Relaxed structures: IrSi

In IrSi, every Ir atom was replaced by Ni or Ru. Each began in the structure of IrSi, and the atoms and the lattice relaxed within its symmetry.

NiSi (P213), held on the lattice of IrSi, relaxed in PBE (VASP):
{"group": "P2_13", "cell": {"a": 4.77}, "sites": [["Ni", "4a", 0.125, 0.125, 0.125], ["Si", "4a", 0.1603, 0.3397, 0.6603]]}
